Relaxed structures: SrLaRu2Ge2

Shear strain was applied to SrLaRu2Ge2 between [100] and [001]. The strain is the decrease of the right angle between them, in hundredths of a radian. Only the atoms relaxed in the strained cells.

SrLaRu2Ge2 (P4mm), relaxed in PBEsol (GPAW):
{"group": "P4mm", "cell": {"a": 4.318, "c": 7.085}, "sites": [["Ge", "1a", 0, 0, 0.4952], ["Ge", "1b", 0.5, 0.5, 0.8469], ["La", "1b", 0.5, 0.5, 0.3733], ["Ru", "2c", 0, 0.5, 0.6697], ["Sr", "1a", 0, 0, 0.0004]]}

SrLaRu2Ge2 (P4mm), relaxed in LDA (our DFT code):
{"group": "P4mm", "cell": {"a": 4.283, "c": 6.96}, "sites": [["Ge", "1a", 0, 0, 0.4937], ["Ge", "1b", 0.5, 0.5, 0.8498], ["La", "1b", 0.5, 0.5, 0.3707], ["Ru", "2c", 0, 0.5, 0.6704], ["Sr", "1a", 0, 0, 0.0001]]}

SrLaRu2Ge2 (P4mm), relaxed in HSE06 (our DFT code):
{"group": "P4mm", "cell": {"a": 4.344, "c": 7.291}, "sites": [["Ge", "1a", 0, 0, 0.5056], ["Ge", "1b", 0.5, 0.5, 0.8358], ["La", "1b", 0.5, 0.5, 0.38], ["Ru", "2c", 0, 0.5, 0.6702], ["Sr", "1a", 0, 0, 0.9934]]}

SrLaRu2Ge2 (P4mm), relaxed in HISS (our DFT code):
{"group": "P4mm", "cell": {"a": 4.341, "c": 7.281}, "sites": [["Ge", "1a", 0, 0, 0.5088], ["Ge", "1b", 0.5, 0.5, 0.833], ["La", "1b", 0.5, 0.5, 0.3804], ["Ru", "2c", 0, 0.5, 0.6709], ["Sr", "1a", 0, 0, 0.9911]]}

SrLaRu2Ge2 (P4mm), +2.25% shear strain between [100] and [001], relaxed in r2SCAN (our DFT code):
{"group": "Pm", "cell": {"a": 4.359, "b": 4.358, "c": 7.185, "beta": 91.29}, "sites": [["Ge", "1a", 0.0047, 0, 0.501], ["Ge", "1b", 0.4955, 0.5, 0.1563], ["La", "1b", 0.5051, 0.5, 0.6224], ["Ru", "1a", 0.5, 0, 0.3304], ["Ru", "1b", 0.0012, 0.5, 0.3304], ["Sr", "1a", 0.9936, 0, 0.0043]]}

SrLaRu2Ge2 (P4mm), +2.25% shear strain between [100] and [001], relaxed in PBEsol (GPAW):
{"group": "Pm", "cell": {"a": 4.318, "b": 4.318, "c": 7.085, "beta": 91.29}, "sites": [["Ge", "1a", 0.0048, 0, 0.5049], ["Ge", "1b", 0.4954, 0.5, 0.1531], ["La", "1b", 0.5052, 0.5, 0.6267], ["Ru", "1a", 0.4999, 0, 0.3303], ["Ru", "1b", 0.0011, 0.5, 0.3303], ["Sr", "1a", 0.9936, 0, 0.9996]]}

SrLaRu2Ge2 (P4mm), +2.25% shear strain between [100] and [001], relaxed in LDA (our DFT code):
{"group": "Pm", "cell": {"a": 4.283, "b": 4.283, "c": 6.96, "beta": 91.29}, "sites": [["Ge", "1a", 0.0049, 0, 0.5063], ["Ge", "1b", 0.4952, 0.5, 0.1502], ["La", "1b", 0.5053, 0.5, 0.6294], ["Ru", "1a", 0.4999, 0, 0.3296], ["Ru", "1b", 0.0011, 0.5, 0.3296], ["Sr", "1a", 0.9936, 0, 0.9998]]}

SrLaRu2Ge2 (P4mm), +2.25% shear strain between [100] and [001], relaxed in HSE06 (our DFT code):
{"group": "Pm", "cell": {"a": 4.344, "b": 4.344, "c": 7.293, "beta": 91.29}, "sites": [["Ge", "1a", 0.0047, 0, 0.4945], ["Ge", "1b", 0.4955, 0.5, 0.1642], ["La", "1b", 0.5053, 0.5, 0.62], ["Ru", "1a", 0.4999, 0, 0.3299], ["Ru", "1b", 0.0009, 0.5, 0.3298], ["Sr", "1a", 0.9938, 0, 0.0066]]}

SrLaRu2Ge2 (P4mm), +2.25% shear strain between [100] and [001], relaxed in HISS (our DFT code):
{"group": "Pm", "cell": {"a": 4.341, "b": 4.341, "c": 7.286, "beta": 91.29}, "sites": [["Ge", "1a", 0.0047, 0, 0.4911], ["Ge", "1b", 0.4955, 0.5, 0.1671], ["La", "1b", 0.5054, 0.5, 0.6194], ["Ru", "1a", 0.4999, 0, 0.3292], ["Ru", "1b", 0.0008, 0.5, 0.3292], ["Sr", "1a", 0.9937, 0, 0.009]]}

SrLaRu2Ge2 (P4mm), +4.5% shear strain between [100] and [001], relaxed in r2SCAN (our DFT code):
{"group": "Pm", "cell": {"a": 4.359, "b": 4.358, "c": 7.187, "beta": 92.58}, "sites": [["Ge", "1a", 0.0095, 0, 0.5011], ["Ge", "1b", 0.4909, 0.5, 0.1562], ["La", "1b", 0.5102, 0.5, 0.6225], ["Ru", "1a", 0.5, 0, 0.3305], ["Ru", "1b", 0.0024, 0.5, 0.3304], ["Sr", "1a", 0.9871, 0, 0.0042]]}

SrLaRu2Ge2 (P4mm), +4.5% shear strain between [100] and [001], relaxed in PBEsol (GPAW):
{"group": "Pm", "cell": {"a": 4.319, "b": 4.318, "c": 7.087, "beta": 92.58}, "sites": [["Ge", "1a", 0.0097, 0, 0.5051], ["Ge", "1b", 0.4907, 0.5, 0.153], ["La", "1b", 0.5105, 0.5, 0.6268], ["Ru", "1a", 0.4997, 0, 0.3303], ["Ru", "1b", 0.0023, 0.5, 0.3303], ["Sr", "1a", 0.9871, 0, 0.9994]]}

SrLaRu2Ge2 (P4mm), +4.5% shear strain between [100] and [001], relaxed in LDA (our DFT code):
{"group": "Pm", "cell": {"a": 4.284, "b": 4.283, "c": 6.961, "beta": 92.58}, "sites": [["Ge", "1a", 0.0099, 0, 0.5065], ["Ge", "1b", 0.4904, 0.5, 0.1501], ["La", "1b", 0.5108, 0.5, 0.6294], ["Ru", "1a", 0.4998, 0, 0.3296], ["Ru", "1b", 0.0022, 0.5, 0.3296], ["Sr", "1a", 0.987, 0, 0.9996]]}

SrLaRu2Ge2 (P4mm), +4.5% shear strain between [100] and [001], relaxed in HSE06 (our DFT code):
{"group": "Pm", "cell": {"a": 4.345, "b": 4.344, "c": 7.294, "beta": 92.58}, "sites": [["Ge", "1a", 0.0094, 0, 0.4946], ["Ge", "1b", 0.4909, 0.5, 0.1641], ["La", "1b", 0.5106, 0.5, 0.6199], ["Ru", "1a", 0.4998, 0, 0.3299], ["Ru", "1b", 0.0019, 0.5, 0.3298], ["Sr", "1a", 0.9874, 0, 0.0066]]}

SrLaRu2Ge2 (P4mm), +4.5% shear strain between [100] and [001], relaxed in HISS (our DFT code):
{"group": "Pm", "cell": {"a": 4.342, "b": 4.341, "c": 7.288, "beta": 92.58}, "sites": [["Ge", "1a", 0.0094, 0, 0.4913], ["Ge", "1b", 0.491, 0.5, 0.1669], ["La", "1b", 0.5109, 0.5, 0.6195], ["Ru", "1a", 0.4998, 0, 0.3292], ["Ru", "1b", 0.0017, 0.5, 0.3291], ["Sr", "1a", 0.9873, 0, 0.0089]]}

SrLaRu2Ge2 (P4mm), +6.75% shear strain between [100] and [001], relaxed in r2SCAN (our DFT code):
{"group": "Pm", "cell": {"a": 4.361, "b": 4.358, "c": 7.189, "beta": 93.87}, "sites": [["Ge", "1a", 0.0144, 0, 0.5014], ["Ge", "1b", 0.4863, 0.5, 0.1561], ["La", "1b", 0.5155, 0.5, 0.6225], ["Ru", "1a", 0.5, 0, 0.3305], ["Ru", "1b", 0.0035, 0.5, 0.3303], ["Sr", "1a", 0.9804, 0, 0.004]]}

SrLaRu2Ge2 (P4mm), +6.75% shear strain between [100] and [001], relaxed in PBEsol (GPAW):
{"group": "Pm", "cell": {"a": 4.32, "b": 4.318, "c": 7.089, "beta": 93.87}, "sites": [["Ge", "1a", 0.0146, 0, 0.5054], ["Ge", "1b", 0.4859, 0.5, 0.1529], ["La", "1b", 0.516, 0.5, 0.6268], ["Ru", "1a", 0.4996, 0, 0.3304], ["Ru", "1b", 0.0033, 0.5, 0.3302], ["Sr", "1a", 0.9805, 0, 0.9993]]}

SrLaRu2Ge2 (P4mm), +6.75% shear strain between [100] and [001], relaxed in LDA (our DFT code):
{"group": "Pm", "cell": {"a": 4.286, "b": 4.283, "c": 6.964, "beta": 93.87}, "sites": [["Ge", "1a", 0.0149, 0, 0.5068], ["Ge", "1b", 0.4856, 0.5, 0.15], ["La", "1b", 0.5164, 0.5, 0.6295], ["Ru", "1a", 0.4997, 0, 0.3297], ["Ru", "1b", 0.0032, 0.5, 0.3296], ["Sr", "1a", 0.9803, 0, 0.9994]]}

SrLaRu2Ge2 (P4mm), +6.75% shear strain between [100] and [001], relaxed in HSE06 (our DFT code):
{"group": "Pm", "cell": {"a": 4.346, "b": 4.344, "c": 7.296, "beta": 93.87}, "sites": [["Ge", "1a", 0.0143, 0, 0.4949], ["Ge", "1b", 0.4863, 0.5, 0.1639], ["La", "1b", 0.5162, 0.5, 0.6199], ["Ru", "1a", 0.4997, 0, 0.3299], ["Ru", "1b", 0.0028, 0.5, 0.3297], ["Sr", "1a", 0.9807, 0, 0.0066]]}

SrLaRu2Ge2 (P4mm), +6.75% shear strain between [100] and [001], relaxed in HISS (our DFT code):
{"group": "Pm", "cell": {"a": 4.344, "b": 4.341, "c": 7.29, "beta": 93.87}, "sites": [["Ge", "1a", 0.0142, 0, 0.4915], ["Ge", "1b", 0.4864, 0.5, 0.1667], ["La", "1b", 0.5167, 0.5, 0.6194], ["Ru", "1a", 0.4997, 0, 0.3293], ["Ru", "1b", 0.0025, 0.5, 0.329], ["Sr", "1a", 0.9805, 0, 0.009]]}
